Relaxed structures: Te

In pure Te, every Te atom was replaced by S or Se. Each began in the structure of Te, and the atoms and the lattice relaxed within its symmetry.

S (Cmmm), relaxed in PBE (GPAW):
{"group": "Cmmm", "cell": {"a": 3.638, "b": 3.657, "c": 2.576}, "sites": [["S", "2a", 0, 0, 0]]}

Se (Pm-3m), relaxed in PBE (GPAW):
{"group": "Pm-3m", "cell": {"a": 2.828}, "sites": [["Se", "1b", 0.5, 0.5, 0.5]]}
